Relaxed structures: Pd3Au4AgSn8

One point defect at a time was put into Pd3Au4AgSn8: Ag-on-Au antisite (next to 1 Ag, 1 Pd and 6 Sn); Ag-on-Au antisite (next to 2 Pd and 6 Sn). The perfect cell has 48 atoms. Its lattice was held, and the atoms relaxed.

A neutral Ag-on-Au antisite (next to 1 Ag, 1 Pd and 6 Sn) in Pd3Au4AgSn8 (P-3m1), 48-atom cell, relaxed in r2SCAN:
{"group": "P31m", "cell": {"a": 7.306, "c": 22.6}, "sites": [["Ag", "1a", 0, 0, 0.0014], ["Ag", "1a", 0, 0, 0.128], ["Ag", "2b", "1/3", "2/3", 0.9996], ["Au", "1a", 0, 0, 0.3759], ["Au", "1a", 0, 0, 0.6239], ["Au", "1a", 0, 0, 0.8723], ["Au", "2b", "1/3", "2/3", 0.1282], ["Au", "2b", "1/3", "2/3", 0.3763], ["Au", "2b", "1/3", "2/3", 0.6238], ["Au", "2b", "1/3", "2/3", 0.8717], ["Pd", "1a", 0, 0, 0.2514], ["Pd", "1a", 0, 0, 0.4999], ["Pd", "1a", 0, 0, 0.7479], ["Pd", "2b", "1/3", "2/3", 0.2528], ["Pd", "2b", "1/3", "2/3", 0.5], ["Pd", "2b", "1/3", "2/3", 0.7475], ["Sn", "3c", 0, 0.3331, 0.3108], ["Sn", "3c", 0, 0.3333, 0.5579], ["Sn", "3c", 0, 0.3335, 0.8047], ["Sn", "3c", 0, 0.336, 0.0666], ["Sn", "3c", 0, 0.6653, 0.1959], ["Sn", "3c", 0, 0.6668, 0.6892], ["Sn", "3c", 0, 0.6668, 0.9327], ["Sn", "3c", 0, 0.6668, 0.4421]]}

A neutral Ag-on-Au antisite (next to 1 Ag, 1 Pd and 6 Sn) in Pd3Au4AgSn8 (P-3m1), 48-atom cell, relaxed in PBEsol:
{"group": "P31m", "cell": {"a": 7.271, "c": 22.357}, "sites": [["Ag", "1a", 0, 0, 0.8723], ["Ag", "1a", 0, 0, 0.9989], ["Ag", "2b", "1/3", "2/3", 0.0003], ["Au", "1a", 0, 0, 0.1275], ["Au", "1a", 0, 0, 0.376], ["Au", "1a", 0, 0, 0.6241], ["Au", "2b", "1/3", "2/3", 0.1279], ["Au", "2b", "1/3", "2/3", 0.3761], ["Au", "2b", "1/3", "2/3", 0.6238], ["Au", "2b", "1/3", "2/3", 0.8721], ["Pd", "1a", 0, 0, 0.252], ["Pd", "1a", 0, 0, 0.5], ["Pd", "1a", 0, 0, 0.7487], ["Pd", "2b", "1/3", "2/3", 0.2523], ["Pd", "2b", "1/3", "2/3", 0.5], ["Pd", "2b", "1/3", "2/3", 0.7475], ["Sn", "3c", 0, 0.3332, 0.0662], ["Sn", "3c", 0, 0.3332, 0.5579], ["Sn", "3c", 0, 0.3332, 0.3106], ["Sn", "3c", 0, 0.3341, 0.8046], ["Sn", "3c", 0, 0.6651, 0.9342], ["Sn", "3c", 0, 0.6665, 0.195], ["Sn", "3c", 0, 0.6667, 0.4421], ["Sn", "3c", 0, 0.6669, 0.6894]]}

A neutral Ag-on-Au antisite (next to 2 Pd and 6 Sn) in Pd3Au4AgSn8 (P-3m1), 48-atom cell, relaxed in r2SCAN:
{"group": "P31m", "cell": {"a": 7.306, "c": 22.6}, "sites": [["Ag", "1a", 0, 0, 0.0001], ["Ag", "1a", 0, 0, 0.3762], ["Ag", "2b", "1/3", "2/3", 0], ["Au", "1a", 0, 0, 0.1284], ["Au", "1a", 0, 0, 0.6236], ["Au", "1a", 0, 0, 0.8717], ["Au", "2b", "1/3", "2/3", 0.1281], ["Au", "2b", "1/3", "2/3", 0.3761], ["Au", "2b", "1/3", "2/3", 0.624], ["Au", "2b", "1/3", "2/3", 0.8718], ["Pd", "1a", 0, 0, 0.2536], ["Pd", "1a", 0, 0, 0.499], ["Pd", "1a", 0, 0, 0.7474], ["Pd", "2b", "1/3", "2/3", 0.2524], ["Pd", "2b", "1/3", "2/3", 0.5002], ["Pd", "2b", "1/3", "2/3", 0.7475], ["Sn", "3c", 0, 0.3331, 0.5579], ["Sn", "3c", 0, 0.3333, 0.0675], ["Sn", "3c", 0, 0.3334, 0.8047], ["Sn", "3c", 0, 0.3351, 0.3101], ["Sn", "3c", 0, 0.6649, 0.4429], ["Sn", "3c", 0, 0.6666, 0.6891], ["Sn", "3c", 0, 0.6667, 0.9326], ["Sn", "3c", 0, 0.667, 0.1953]]}

A neutral Ag-on-Au antisite (next to 2 Pd and 6 Sn) in Pd3Au4AgSn8 (P-3m1), 48-atom cell, relaxed in PBEsol:
{"group": "P31m", "cell": {"a": 7.271, "c": 22.357}, "sites": [["Ag", "1a", 0, 0, 0.6239], ["Ag", "1a", 0, 0, 0.9999], ["Ag", "2b", "1/3", "2/3", 0], ["Au", "1a", 0, 0, 0.1279], ["Au", "1a", 0, 0, 0.3762], ["Au", "1a", 0, 0, 0.872], ["Au", "2b", "1/3", "2/3", 0.1279], ["Au", "2b", "1/3", "2/3", 0.376], ["Au", "2b", "1/3", "2/3", 0.624], ["Au", "2b", "1/3", "2/3", 0.8722], ["Pd", "1a", 0, 0, 0.2523], ["Pd", "1a", 0, 0, 0.5008], ["Pd", "1a", 0, 0, 0.7469], ["Pd", "2b", "1/3", "2/3", 0.2523], ["Pd", "2b", "1/3", "2/3", 0.4999], ["Pd", "2b", "1/3", "2/3", 0.7478], ["Sn", "3c", 0, 0.333, 0.8049], ["Sn", "3c", 0, 0.3333, 0.3107], ["Sn", "3c", 0, 0.3334, 0.0663], ["Sn", "3c", 0, 0.3343, 0.5575], ["Sn", "3c", 0, 0.6657, 0.6898], ["Sn", "3c", 0, 0.6666, 0.195], ["Sn", "3c", 0, 0.6667, 0.9336], ["Sn", "3c", 0, 0.6669, 0.4422]]}
